Relaxed structures: BaPbAu2As2

Biaxial strain was applied to BaPbAu2As2 in the (11-20) plane. Positive strain is tensile. Indices refer to the conventional cell of the ordered crystal (P-3m1). The atoms and the rest of the lattice relaxed, so that the only stress is the imposed one.

BaPbAu2As2 (P-3m1), relaxed in PBEsol (VASP):
{"group": "P-3m1", "cell": {"a": 4.45, "c": 8.599}, "sites": [["As", "2d", "1/3", "2/3", 0.7494], ["Au", "2d", "1/3", "2/3", 0.2799], ["Ba", "1a", 0, 0, 0], ["Pb", "1b", 0, 0, 0.5]]}

BaPbAu2As2 (P-3m1), -0.8% biaxial strain in the (11-20) plane, relaxed in r2SCAN (VASP):
{"group": "C2/m", "cell": {"a": 7.714, "b": 4.518, "c": 8.696, "beta": 90.0}, "sites": [["As", "4i", 0.1672, 0.5, 0.252], ["Au", "4i", 0.1679, 0.5, 0.7211], ["Ba", "2a", 0, 0, 0], ["Pb", "2c", 0, 0, 0.5]]}

BaPbAu2As2 (P-3m1), -0.8% biaxial strain in the (11-20) plane, relaxed in PBEsol (VASP):
{"group": "C2/m", "cell": {"a": 7.646, "b": 4.479, "c": 8.529, "beta": 90.0}, "sites": [["As", "4i", 0.1672, 0.5, 0.2504], ["Au", "4i", 0.1678, 0.5, 0.7198], ["Ba", "2a", 0, 0, 0], ["Pb", "2c", 0, 0, 0.5]]}

BaPbAu2As2 (P-3m1), +0.8% biaxial strain in the (11-20) plane, relaxed in r2SCAN (VASP):
{"group": "C2/m", "cell": {"a": 7.838, "b": 4.46, "c": 8.836, "beta": 90.0}, "sites": [["As", "4i", 0.166, 0.5, 0.2524], ["Au", "4i", 0.1654, 0.5, 0.7218], ["Ba", "2a", 0, 0, 0], ["Pb", "2c", 0, 0, 0.5]]}

BaPbAu2As2 (P-3m1), +0.8% biaxial strain in the (11-20) plane, relaxed in PBEsol (VASP):
{"group": "C2/m", "cell": {"a": 7.769, "b": 4.42, "c": 8.666, "beta": 90.0}, "sites": [["As", "4i", 0.1661, 0.5, 0.251], ["Au", "4i", 0.1655, 0.5, 0.7205], ["Ba", "2a", 0, 0, 0], ["Pb", "2c", 0, 0, 0.5]]}

BaPbAu2As2 (P-3m1), +1.6% biaxial strain in the (11-20) plane, relaxed in r2SCAN (VASP):
{"group": "C2/m", "cell": {"a": 7.9, "b": 4.432, "c": 8.906, "beta": 90.0}, "sites": [["As", "4i", 0.1654, 0.5, 0.2527], ["Au", "4i", 0.1641, 0.5, 0.7222], ["Ba", "2a", 0, 0, 0], ["Pb", "2c", 0, 0, 0.5]]}

BaPbAu2As2 (P-3m1), +1.6% biaxial strain in the (11-20) plane, relaxed in PBEsol (VASP):
{"group": "C2/m", "cell": {"a": 7.831, "b": 4.391, "c": 8.735, "beta": 90.0}, "sites": [["As", "4i", 0.1654, 0.5, 0.2514], ["Au", "4i", 0.1644, 0.5, 0.7208], ["Ba", "2a", 0, 0, 0], ["Pb", "2c", 0, 0, 0.5]]}

BaPbAu2As2 (P-3m1), +1.6% biaxial strain in the (11-20) plane, other dimensions held, relaxed in r2SCAN (VASP):
{"group": "C2/m", "cell": {"a": 7.9, "b": 4.489, "c": 8.906, "beta": 90.0}, "sites": [["As", "4i", 0.1659, 0.5, 0.2532], ["Au", "4i", 0.1652, 0.5, 0.7224], ["Ba", "2a", 0, 0, 0], ["Pb", "2c", 0, 0, 0.5]]}

BaPbAu2As2 (P-3m1), +1.6% biaxial strain in the (11-20) plane, other dimensions held, relaxed in PBEsol (VASP):
{"group": "C2/m", "cell": {"a": 7.831, "b": 4.45, "c": 8.735, "beta": 90.0}, "sites": [["As", "4i", 0.166, 0.5, 0.2522], ["Au", "4i", 0.1654, 0.5, 0.7209], ["Ba", "2a", 0, 0, 0], ["Pb", "2c", 0, 0, 0.5]]}
